Tetragonal MnFeF4 from first principles

The starting structure is that of MnF2 (P-42m), with the Mn on one of its sites replaced by Fe.

VASP relaxed the atoms and the lattice in PBE+U, with PBE PAW potentials (F, Mn_pv, Fe_pv), a 520 eV cutoff, Gaussian smearing of 0.05 eV, U = 3.9 eV on Mn d, U = 5.3 eV on Fe d and 4×4×2 k-points along the computed cell's own vectors. r2SCAN was run once at that geometry, with no U, from the same starting spins. The spins are collinear and spin–orbit coupling is left out, so no moment has an orbital part. An atom's moment is the part within a sphere round it, so the atoms' moments needn't add up to the cell's. In a test, such moments on V to Ni lay typically 0.2 to 0.4 μB from measured ordered moments. In a test, a search of spin orders like the one below ended with antiparallel spins for three in four known antiferromagnets, and with parallel ones for seven in eight ferromagnets.

Computing times, on virtual CPUs of a shared Intel Xeon server
Method | k-points | Work | Runs | Total CPU time
PBE+U (VASP) | 4×4×2 | 1 cell of 24 atoms, relaxed | 9 | 2.9 h
r2SCAN (VASP) | 4×4×2 | 1 cell of 24 atoms, fixed geometry | 1 | 66 min
A total includes any relaxation, mostly from another method's geometry, and further runs for band edges, spin states, other properties or references, whose cells and meshes can differ.

A machine-learned potential finds that the relaxed structure, once disturbed, distorts and gains about 46 meV per atom or more. The PBE+U formation energy is against the pure elements, each relaxed by the same method but with no U on Mn or Fe. It includes the fitted corrections of Wang et al. (2021) that the Materials Project uses: −0.462 eV for each F, −1.668 eV for each Mn and −2.256 eV for each Fe. In a test on known compounds, such values lay typically 0.05 eV per atom from measured enthalpies, and over 0.18 in one case of ten. It doesn't show whether the crystal is stable against other compounds.

The crystal is tetragonal (P-4m2). Its 24-atom cell in fractional coordinates:
a, b, c = 5.217, 5.217, 10.663 Å; α, β, γ = 90°, 90°, 90°
F 0.25 0.75 0.401
F 0.75 0.25 0.401
F 0.75 0.75 0.344
F 0.25 0.25 0.344
F 0.75 0.75 0.099
F 0.75 0.25 0.156
F 0.25 0.75 0.156
F 0.25 0.25 0.099
F 0.25 0.75 0.901
F 0.75 0.25 0.901
F 0.75 0.75 0.844
F 0.25 0.25 0.844
F 0.75 0.75 0.599
F 0.75 0.25 0.656
F 0.25 0.75 0.656
F 0.25 0.25 0.599
Mn 0.5 0.5 0
Mn 0 0 0
Mn 0.5 0.5 0.5
Mn 0 0 0.5
Fe 0 0.5 0.25
Fe 0.5 0 0.25
Fe 0 0.5 0.75
Fe 0.5 0 0.75

Spin moments in μB, in the same order of atoms:
PBE+U: 0.00 0.00 0.00 0.00 0.00 0.00 0.00 0.00 0.00 0.00 0.00 0.00 0.00 0.00 0.00 0.00 4.68 −4.68 −4.68 4.68 3.79 −3.79 −3.79 3.79
r2SCAN: 0.00 0.00 0.00 0.00 0.00 0.00 0.00 0.00 0.00 0.00 0.00 0.00 0.00 0.00 0.00 0.00 4.63 −4.63 −4.63 4.63 3.71 −3.71 −3.71 3.71

Property | Method and value
Net spin moment of the 24-atom cell | PBE+U gives 0.00 μB, r2SCAN gives 0.00 μB
Formation energy | PBE+U gives −2.719 eV/atom
Volume | PBE+U gives 12.09 Å³ per atom

In PBE+U the state given has antiparallel spins that cancel, and a gap at the computed k-points. Its spins started with sizes of 5 μB on Mn and 5 μB on Fe. The cell was doubled to hold this order. The crystal was first relaxed from a start with parallel spins, and two other patterns of signs were then tried at that geometry. The lower lay 10 meV per atom of Fe or Mn below the first state, so it was relaxed in its turn and is the one given. The first had parallel spins, with a net moment of 36.00 μB for this cell. So small a difference leaves the true order open. The relaxation kept the symmetry of the atoms and their starting spins. Any distortions of under 0.02 Å were then averaged out. The crystal started in the space group P-42m and ended in P-4m2. That change may belong to this one state at 0 K, and need not be seen in a sample.